Relaxed structures: Al3B2P3As2

Biaxial strain was applied to Al3B2P3As2 in the (0001) plane. Positive strain is tensile. Indices refer to the conventional cell of the ordered crystal (R3m). The atoms and the rest of the lattice relaxed, so that the only stress is the imposed one.

Al3B2P3As2 (R3m), relaxed in HSE06 (our DFT code):
{"group": "R3m", "cell": {"a": 3.659, "c": 45.832}, "sites": [["Al", "3a", 0, 0, 0.004], ["Al", "3a", 0, 0, 0.1951], ["Al", "3a", 0, 0, 0.5997], ["As", "3a", 0, 0, 0.1413], ["As", "3a", 0, 0, 0.3595], ["B", "3a", 0, 0, 0.4047], ["B", "3a", 0, 0, 0.7936], ["P", "3a", 0, 0, 0.5483], ["P", "3a", 0, 0, 0.7511], ["P", "3a", 0, 0, 0.9528]]}

Al3B2P3As2 (R3m), relaxed in LDA (VASP):
{"group": "R3m", "cell": {"a": 3.633, "c": 45.614}, "sites": [["Al", "3a", 0, 0, 0.004], ["Al", "3a", 0, 0, 0.1949], ["Al", "3a", 0, 0, 0.5995], ["As", "3a", 0, 0, 0.1411], ["As", "3a", 0, 0, 0.3597], ["B", "3a", 0, 0, 0.4049], ["B", "3a", 0, 0, 0.7936], ["P", "3a", 0, 0, 0.5483], ["P", "3a", 0, 0, 0.7511], ["P", "3a", 0, 0, 0.9529]]}

Al3B2P3As2 (R3m), relaxed in OFR2 (VASP):
{"group": "R3m", "cell": {"a": 3.665, "c": 45.76}, "sites": [["Al", "3a", 0, 0, 0.0038], ["Al", "3a", 0, 0, 0.1953], ["Al", "3a", 0, 0, 0.5997], ["As", "3a", 0, 0, 0.1416], ["As", "3a", 0, 0, 0.3592], ["B", "3a", 0, 0, 0.4047], ["B", "3a", 0, 0, 0.7937], ["P", "3a", 0, 0, 0.5483], ["P", "3a", 0, 0, 0.7511], ["P", "3a", 0, 0, 0.9526]]}

Al3B2P3As2 (R3m), relaxed in HSEsol (our DFT code):
{"group": "R3m", "cell": {"a": 3.637, "c": 45.653}, "sites": [["Al", "3a", 0, 0, 0.4004], ["Al", "3a", 0, 0, 0.8051], ["Al", "3a", 0, 0, 0.9959], ["As", "3a", 0, 0, 0.6404], ["As", "3a", 0, 0, 0.8588], ["B", "3a", 0, 0, 0.2064], ["B", "3a", 0, 0, 0.5952], ["P", "3a", 0, 0, 0.0472], ["P", "3a", 0, 0, 0.2489], ["P", "3a", 0, 0, 0.4517]]}

Al3B2P3As2 (R3m), -1.5% biaxial strain in the (0001) plane, relaxed in HSE06 (our DFT code):
{"group": "R3m", "cell": {"a": 3.604, "c": 46.117}, "sites": [["Al", "3a", 0, 0, 0.0039], ["Al", "3a", 0, 0, 0.1947], ["Al", "3a", 0, 0, 0.5994], ["As", "3a", 0, 0, 0.1412], ["As", "3a", 0, 0, 0.3599], ["B", "3a", 0, 0, 0.4049], ["B", "3a", 0, 0, 0.7934], ["P", "3a", 0, 0, 0.5484], ["P", "3a", 0, 0, 0.7511], ["P", "3a", 0, 0, 0.9531]]}

Al3B2P3As2 (R3m), -1.5% biaxial strain in the (0001) plane, relaxed in PBEsol (our DFT code):
{"group": "R3m", "cell": {"a": 3.596, "c": 46.148}, "sites": [["Al", "3a", 0, 0, 0.4007], ["Al", "3a", 0, 0, 0.8055], ["Al", "3a", 0, 0, 0.9961], ["As", "3a", 0, 0, 0.6398], ["As", "3a", 0, 0, 0.859], ["B", "3a", 0, 0, 0.2067], ["B", "3a", 0, 0, 0.595], ["P", "3a", 0, 0, 0.0468], ["P", "3a", 0, 0, 0.2489], ["P", "3a", 0, 0, 0.4516]]}

Al3B2P3As2 (R3m), -1.5% biaxial strain in the (0001) plane, relaxed in r2SCAN (our DFT code):
{"group": "R3m", "cell": {"a": 3.616, "c": 46.092}, "sites": [["Al", "3a", 0, 0, 0.4005], ["Al", "3a", 0, 0, 0.8051], ["Al", "3a", 0, 0, 0.9961], ["As", "3a", 0, 0, 0.6404], ["As", "3a", 0, 0, 0.8586], ["B", "3a", 0, 0, 0.2066], ["B", "3a", 0, 0, 0.5953], ["P", "3a", 0, 0, 0.047], ["P", "3a", 0, 0, 0.2489], ["P", "3a", 0, 0, 0.4515]]}

Al3B2P3As2 (R3m), -1.5% biaxial strain in the (0001) plane, relaxed in OFR2 (VASP):
{"group": "R3m", "cell": {"a": 3.61, "c": 46.059}, "sites": [["Al", "3a", 0, 0, 0.4006], ["Al", "3a", 0, 0, 0.8051], ["Al", "3a", 0, 0, 0.9963], ["As", "3a", 0, 0, 0.6404], ["As", "3a", 0, 0, 0.8585], ["B", "3a", 0, 0, 0.2064], ["B", "3a", 0, 0, 0.5952], ["P", "3a", 0, 0, 0.0471], ["P", "3a", 0, 0, 0.2489], ["P", "3a", 0, 0, 0.4515]]}

Al3B2P3As2 (R3m), -1.5% biaxial strain in the (0001) plane, relaxed in HSEsol (our DFT code):
{"group": "R3m", "cell": {"a": 3.583, "c": 45.947}, "sites": [["Al", "3a", 0, 0, 0.4007], ["Al", "3a", 0, 0, 0.8055], ["Al", "3a", 0, 0, 0.996], ["As", "3a", 0, 0, 0.64], ["As", "3a", 0, 0, 0.8589], ["B", "3a", 0, 0, 0.2066], ["B", "3a", 0, 0, 0.595], ["P", "3a", 0, 0, 0.0468], ["P", "3a", 0, 0, 0.2489], ["P", "3a", 0, 0, 0.4516]]}

Al3B2P3As2 (R3m), -0.75% biaxial strain in the (0001) plane, relaxed in HSE06 (our DFT code):
{"group": "R3m", "cell": {"a": 3.631, "c": 45.973}, "sites": [["Al", "3a", 0, 0, 0.004], ["Al", "3a", 0, 0, 0.1949], ["Al", "3a", 0, 0, 0.5995], ["As", "3a", 0, 0, 0.1413], ["As", "3a", 0, 0, 0.3597], ["B", "3a", 0, 0, 0.4048], ["B", "3a", 0, 0, 0.7935], ["P", "3a", 0, 0, 0.5484], ["P", "3a", 0, 0, 0.7511], ["P", "3a", 0, 0, 0.9529]]}

Al3B2P3As2 (R3m), -0.75% biaxial strain in the (0001) plane, relaxed in PBEsol (our DFT code):
{"group": "R3m", "cell": {"a": 3.623, "c": 45.994}, "sites": [["Al", "3a", 0, 0, 0.004], ["Al", "3a", 0, 0, 0.1947], ["Al", "3a", 0, 0, 0.5994], ["As", "3a", 0, 0, 0.1411], ["As", "3a", 0, 0, 0.36], ["B", "3a", 0, 0, 0.405], ["B", "3a", 0, 0, 0.7934], ["P", "3a", 0, 0, 0.5484], ["P", "3a", 0, 0, 0.7511], ["P", "3a", 0, 0, 0.953]]}

Al3B2P3As2 (R3m), -0.75% biaxial strain in the (0001) plane, relaxed in r2SCAN (our DFT code):
{"group": "R3m", "cell": {"a": 3.643, "c": 45.95}, "sites": [["Al", "3a", 0, 0, 0.0039], ["Al", "3a", 0, 0, 0.1951], ["Al", "3a", 0, 0, 0.5996], ["As", "3a", 0, 0, 0.1415], ["As", "3a", 0, 0, 0.3594], ["B", "3a", 0, 0, 0.4046], ["B", "3a", 0, 0, 0.7935], ["P", "3a", 0, 0, 0.5484], ["P", "3a", 0, 0, 0.7511], ["P", "3a", 0, 0, 0.9528]]}

Al3B2P3As2 (R3m), -0.75% biaxial strain in the (0001) plane, relaxed in OFR2 (VASP):
{"group": "R3m", "cell": {"a": 3.637, "c": 45.91}, "sites": [["Al", "3a", 0, 0, 0.0038], ["Al", "3a", 0, 0, 0.1951], ["Al", "3a", 0, 0, 0.5995], ["As", "3a", 0, 0, 0.1415], ["As", "3a", 0, 0, 0.3594], ["B", "3a", 0, 0, 0.4048], ["B", "3a", 0, 0, 0.7936], ["P", "3a", 0, 0, 0.5484], ["P", "3a", 0, 0, 0.7511], ["P", "3a", 0, 0, 0.9528]]}

Al3B2P3As2 (R3m), -0.75% biaxial strain in the (0001) plane, relaxed in HSEsol (our DFT code):
{"group": "R3m", "cell": {"a": 3.61, "c": 45.799}, "sites": [["Al", "3a", 0, 0, 0.4005], ["Al", "3a", 0, 0, 0.8053], ["Al", "3a", 0, 0, 0.996], ["As", "3a", 0, 0, 0.6402], ["As", "3a", 0, 0, 0.8588], ["B", "3a", 0, 0, 0.2065], ["B", "3a", 0, 0, 0.5951], ["P", "3a", 0, 0, 0.047], ["P", "3a", 0, 0, 0.2489], ["P", "3a", 0, 0, 0.4517]]}

Al3B2P3As2 (R3m), +0.75% biaxial strain in the (0001) plane, relaxed in HSE06 (our DFT code):
{"group": "R3m", "cell": {"a": 3.686, "c": 45.69}, "sites": [["Al", "3a", 0, 0, 0.0041], ["Al", "3a", 0, 0, 0.1953], ["Al", "3a", 0, 0, 0.5998], ["As", "3a", 0, 0, 0.1414], ["As", "3a", 0, 0, 0.3592], ["B", "3a", 0, 0, 0.4047], ["B", "3a", 0, 0, 0.7937], ["P", "3a", 0, 0, 0.5482], ["P", "3a", 0, 0, 0.751], ["P", "3a", 0, 0, 0.9526]]}

Al3B2P3As2 (R3m), +0.75% biaxial strain in the (0001) plane, relaxed in PBEsol (our DFT code):
{"group": "R3m", "cell": {"a": 3.678, "c": 45.693}, "sites": [["Al", "3a", 0, 0, 0.4003], ["Al", "3a", 0, 0, 0.8049], ["Al", "3a", 0, 0, 0.9959], ["As", "3a", 0, 0, 0.6405], ["As", "3a", 0, 0, 0.8588], ["B", "3a", 0, 0, 0.2064], ["B", "3a", 0, 0, 0.5952], ["P", "3a", 0, 0, 0.0473], ["P", "3a", 0, 0, 0.2489], ["P", "3a", 0, 0, 0.4518]]}

Al3B2P3As2 (R3m), +0.75% biaxial strain in the (0001) plane, relaxed in r2SCAN (our DFT code):
{"group": "R3m", "cell": {"a": 3.698, "c": 45.671}, "sites": [["Al", "3a", 0, 0, 0.4001], ["Al", "3a", 0, 0, 0.8045], ["Al", "3a", 0, 0, 0.9959], ["As", "3a", 0, 0, 0.641], ["As", "3a", 0, 0, 0.8584], ["B", "3a", 0, 0, 0.2063], ["B", "3a", 0, 0, 0.5955], ["P", "3a", 0, 0, 0.0475], ["P", "3a", 0, 0, 0.2489], ["P", "3a", 0, 0, 0.4518]]}

Al3B2P3As2 (R3m), +0.75% biaxial strain in the (0001) plane, relaxed in OFR2 (VASP):
{"group": "R3m", "cell": {"a": 3.692, "c": 45.615}, "sites": [["Al", "3a", 0, 0, 0.0039], ["Al", "3a", 0, 0, 0.1955], ["Al", "3a", 0, 0, 0.5998], ["As", "3a", 0, 0, 0.1416], ["As", "3a", 0, 0, 0.359], ["B", "3a", 0, 0, 0.4046], ["B", "3a", 0, 0, 0.7938], ["P", "3a", 0, 0, 0.5482], ["P", "3a", 0, 0, 0.7511], ["P", "3a", 0, 0, 0.9525]]}

Al3B2P3As2 (R3m), +0.75% biaxial strain in the (0001) plane, relaxed in HSEsol (our DFT code):
{"group": "R3m", "cell": {"a": 3.665, "c": 45.506}, "sites": [["Al", "3a", 0, 0, 0.0041], ["Al", "3a", 0, 0, 0.1952], ["Al", "3a", 0, 0, 0.5997], ["As", "3a", 0, 0, 0.1413], ["As", "3a", 0, 0, 0.3594], ["B", "3a", 0, 0, 0.4048], ["B", "3a", 0, 0, 0.7937], ["P", "3a", 0, 0, 0.5482], ["P", "3a", 0, 0, 0.751], ["P", "3a", 0, 0, 0.9527]]}

Al3B2P3As2 (R3m), +1.5% biaxial strain in the (0001) plane, relaxed in HSE06 (our DFT code):
{"group": "R3m", "cell": {"a": 3.713, "c": 45.551}, "sites": [["Al", "3a", 0, 0, 0.4001], ["Al", "3a", 0, 0, 0.8044], ["Al", "3a", 0, 0, 0.9959], ["As", "3a", 0, 0, 0.641], ["As", "3a", 0, 0, 0.8586], ["B", "3a", 0, 0, 0.2062], ["B", "3a", 0, 0, 0.5954], ["P", "3a", 0, 0, 0.0475], ["P", "3a", 0, 0, 0.249], ["P", "3a", 0, 0, 0.4519]]}

Al3B2P3As2 (R3m), +1.5% biaxial strain in the (0001) plane, relaxed in PBEsol (our DFT code):
{"group": "R3m", "cell": {"a": 3.705, "c": 45.542}, "sites": [["Al", "3a", 0, 0, 0.0041], ["Al", "3a", 0, 0, 0.1953], ["Al", "3a", 0, 0, 0.5998], ["As", "3a", 0, 0, 0.1412], ["As", "3a", 0, 0, 0.3593], ["B", "3a", 0, 0, 0.4048], ["B", "3a", 0, 0, 0.7937], ["P", "3a", 0, 0, 0.5481], ["P", "3a", 0, 0, 0.751], ["P", "3a", 0, 0, 0.9526]]}

Al3B2P3As2 (R3m), +1.5% biaxial strain in the (0001) plane, relaxed in r2SCAN (our DFT code):
{"group": "R3m", "cell": {"a": 3.726, "c": 45.535}, "sites": [["Al", "3a", 0, 0, 0.0041], ["Al", "3a", 0, 0, 0.1957], ["Al", "3a", 0, 0, 0.6], ["As", "3a", 0, 0, 0.1416], ["As", "3a", 0, 0, 0.3588], ["B", "3a", 0, 0, 0.4044], ["B", "3a", 0, 0, 0.7938], ["P", "3a", 0, 0, 0.5482], ["P", "3a", 0, 0, 0.751], ["P", "3a", 0, 0, 0.9524]]}

Al3B2P3As2 (R3m), +1.5% biaxial strain in the (0001) plane, relaxed in LDA (VASP):
{"group": "R3m", "cell": {"a": 3.687, "c": 45.313}, "sites": [["Al", "3a", 0, 0, 0.0041], ["Al", "3a", 0, 0, 0.1953], ["Al", "3a", 0, 0, 0.5998], ["As", "3a", 0, 0, 0.1412], ["As", "3a", 0, 0, 0.3593], ["B", "3a", 0, 0, 0.4048], ["B", "3a", 0, 0, 0.7937], ["P", "3a", 0, 0, 0.5481], ["P", "3a", 0, 0, 0.7511], ["P", "3a", 0, 0, 0.9525]]}

Al3B2P3As2 (R3m), +1.5% biaxial strain in the (0001) plane, relaxed in OFR2 (VASP):
{"group": "R3m", "cell": {"a": 3.72, "c": 45.468}, "sites": [["Al", "3a", 0, 0, 0.004], ["Al", "3a", 0, 0, 0.1957], ["Al", "3a", 0, 0, 0.5999], ["As", "3a", 0, 0, 0.1417], ["As", "3a", 0, 0, 0.3587], ["B", "3a", 0, 0, 0.4046], ["B", "3a", 0, 0, 0.7939], ["P", "3a", 0, 0, 0.5482], ["P", "3a", 0, 0, 0.751], ["P", "3a", 0, 0, 0.9523]]}

Al3B2P3As2 (R3m), +1.5% biaxial strain in the (0001) plane, relaxed in HSEsol (our DFT code):
{"group": "R3m", "cell": {"a": 3.692, "c": 45.362}, "sites": [["Al", "3a", 0, 0, 0.0042], ["Al", "3a", 0, 0, 0.1954], ["Al", "3a", 0, 0, 0.5998], ["As", "3a", 0, 0, 0.1413], ["As", "3a", 0, 0, 0.3592], ["B", "3a", 0, 0, 0.4047], ["B", "3a", 0, 0, 0.7938], ["P", "3a", 0, 0, 0.5481], ["P", "3a", 0, 0, 0.751], ["P", "3a", 0, 0, 0.9525]]}

Al3B2P3As2 (R3m), +1.5% biaxial strain in the (0001) plane, other dimensions held, relaxed in HSE06 (our DFT code):
{"group": "R3m", "cell": {"a": 3.713, "c": 45.83}, "sites": [["Al", "3a", 0, 0, 0.4001], ["Al", "3a", 0, 0, 0.8045], ["Al", "3a", 0, 0, 0.9959], ["As", "3a", 0, 0, 0.6409], ["As", "3a", 0, 0, 0.8586], ["B", "3a", 0, 0, 0.2063], ["B", "3a", 0, 0, 0.5955], ["P", "3a", 0, 0, 0.0474], ["P", "3a", 0, 0, 0.249], ["P", "3a", 0, 0, 0.4518]]}

Al3B2P3As2 (R3m), +1.5% biaxial strain in the (0001) plane, other dimensions held, relaxed in PBEsol (our DFT code):
{"group": "R3m", "cell": {"a": 3.705, "c": 45.845}, "sites": [["Al", "3a", 0, 0, 0.0042], ["Al", "3a", 0, 0, 0.1953], ["Al", "3a", 0, 0, 0.5998], ["As", "3a", 0, 0, 0.1412], ["As", "3a", 0, 0, 0.3594], ["B", "3a", 0, 0, 0.4047], ["B", "3a", 0, 0, 0.7936], ["P", "3a", 0, 0, 0.5482], ["P", "3a", 0, 0, 0.7511], ["P", "3a", 0, 0, 0.9527]]}

Al3B2P3As2 (R3m), +1.5% biaxial strain in the (0001) plane, other dimensions held, relaxed in r2SCAN (our DFT code):
{"group": "R3m", "cell": {"a": 3.726, "c": 45.813}, "sites": [["Al", "3a", 0, 0, 0.0041], ["Al", "3a", 0, 0, 0.1957], ["Al", "3a", 0, 0, 0.6], ["As", "3a", 0, 0, 0.1416], ["As", "3a", 0, 0, 0.3589], ["B", "3a", 0, 0, 0.4044], ["B", "3a", 0, 0, 0.7937], ["P", "3a", 0, 0, 0.5482], ["P", "3a", 0, 0, 0.7511], ["P", "3a", 0, 0, 0.9525]]}

Al3B2P3As2 (R3m), +1.5% biaxial strain in the (0001) plane, other dimensions held, relaxed in OFR2 (VASP):
{"group": "R3m", "cell": {"a": 3.72, "c": 45.761}, "sites": [["Al", "3a", 0, 0, 0.004], ["Al", "3a", 0, 0, 0.1957], ["Al", "3a", 0, 0, 0.5999], ["As", "3a", 0, 0, 0.1417], ["As", "3a", 0, 0, 0.3588], ["B", "3a", 0, 0, 0.4045], ["B", "3a", 0, 0, 0.7938], ["P", "3a", 0, 0, 0.5482], ["P", "3a", 0, 0, 0.7511], ["P", "3a", 0, 0, 0.9524]]}

Al3B2P3As2 (R3m), +1.5% biaxial strain in the (0001) plane, other dimensions held, relaxed in HSEsol (our DFT code):
{"group": "R3m", "cell": {"a": 3.692, "c": 45.653}, "sites": [["Al", "3a", 0, 0, 0.0042], ["Al", "3a", 0, 0, 0.1953], ["Al", "3a", 0, 0, 0.5998], ["As", "3a", 0, 0, 0.1413], ["As", "3a", 0, 0, 0.3593], ["B", "3a", 0, 0, 0.4046], ["B", "3a", 0, 0, 0.7937], ["P", "3a", 0, 0, 0.5482], ["P", "3a", 0, 0, 0.751], ["P", "3a", 0, 0, 0.9526]]}
